Relaxed structures: ScTaMo4

One point defect at a time was put into ScTaMo4: Mo-on-Sc antisite; Mo vacancy; Ta vacancy. The perfect cell has 24 atoms. Its lattice was held, and the atoms relaxed.

A neutral Mo-on-Sc antisite in ScTaMo4 (F-43m), 24-atom cell, relaxed in PBE (VASP):
{"group": "P-43m", "cell": {"a": 7.501}, "sites": [["Mo", "1a", 0, 0, 0], ["Mo", "4e", 0.3742, 0.3742, 0.3742], ["Mo", "12i", 0.1237, 0.1237, 0.3739], ["Sc", "3c", 0, 0.5, 0.5], ["Ta", "4e", 0.2504, 0.2504, 0.7496]]}

A neutral Mo vacancy in ScTaMo4 (F-43m), 24-atom cell, relaxed in PBE (VASP):
{"group": "R3m", "cell": {"a": 10.608, "c": 12.992}, "sites": [["Mo", "9b", 0.0811, 0.1622, 0.7796], ["Mo", "9b", 0.1607, 0.0804, 0.4693], ["Mo", "9b", 0.1667, 0.3335, 0.9589], ["Mo", "18c", 0.0004, 0.2518, 0.1256], ["Sc", "3a", 0, 0, 0.9969], ["Sc", "9b", 0.0075, 0.5038, 0.0012], ["Ta", "3a", 0, 0, 0.2564], ["Ta", "9b", 0.174, 0.3481, 0.5803]]}

A neutral Ta vacancy in ScTaMo4 (F-43m), 24-atom cell, relaxed in PBE (VASP):
{"group": "P-43m", "cell": {"a": 7.501}, "sites": [["Mo", "4e", 0.1246, 0.1246, 0.1246], ["Mo", "12i", 0.1234, 0.3737, 0.3737], ["Sc", "4e", 0.2507, 0.2507, 0.7493], ["Ta", "3d", 0, 0, 0.5]]}
